Crystal record: Pb2TiFeO6 (P4/mmm)

This crystal was modelled from Sr2RuFeO6 (P4/mmm; itself made from SrFeO3 by substitution) by replacing Ru by Ti, then replacing Sr by Pb.

We optimised the atoms and lattice with plane-wave PBEsol, keeping the symmetry. We then ran the hybrid HSE06 on the result. For comparison we relaxed it with the machine-learned potential PET-OMat-S.

Computing times, on virtual CPUs of a shared Intel Xeon (Granite Rapids) server
Method | k-points | One run
PBEsol | 8×8×4 | 86 s on 1 CPU
r2SCAN+rVV10 | 8×8×4 | 2.4 min on 2 CPUs
HSE06 | 5×5×2 | 1.9 min on 4 CPUs
PET-OMat-S | n/a | under 1 s on 1 CPU
One run is the wall time to compute the 10-atom cell from scratch, at fixed geometry with those k-points, plus any analysis of its bands, orbitals and charges, which differs between methods.

A machine-learned potential finds that this structure, once disturbed, distorts and gains at least 28 meV per atom. The density of states is a broadened average over interpolated bands, and can be 20% or more from the value at the Fermi level itself. Bulk Pb2TiFeO6 was computed with parallel spins. At its relaxed geometry under PBEsol, the lower of two antiparallel starts ends within 15 meV per magnetic atom, so the true order is left open.

The crystal is tetragonal (P4/mmm). Its primitive cell in fractional coordinates:
a, b, c = 3.897, 3.897, 7.633 Å; α, β, γ = 90°, 90°, 90°
O 0 0.5 0
O 0.5 0 0
O 0.5 0.5 0.7578
O 0 0.5 0.5
O 0.5 0 0.5
O 0.5 0.5 0.2422
Fe 0.5 0.5 0
Pb 0 0 0.7592
Pb 0 0 0.2408
Ti 0.5 0.5 0.5

Property | Method and value
Formation energy (eV/atom) | PBEsol gives −1.777
Spin moment per atom (μB) | PBEsol gives 0.34, HSE06 gives 0.40
Volume per atom (Å³) | PBEsol gives 11.59, PET-OMat-S gives 12.40
Bulk modulus (GPa) | PBEsol gives 172, PET-OMat-S gives 145
Density of states at E_F (states/eV per atom) | PBEsol gives 0.18
Shear modulus (GPa) | PBEsol gives 91, PET-OMat-S gives 73

It has no band gap in PBEsol, and the states at the Fermi level are mainly Fe d and O p.

At 0 K, PET-OMat-S finds it unstable, with imaginary vibration at the zone centre (down to 143i cm⁻¹).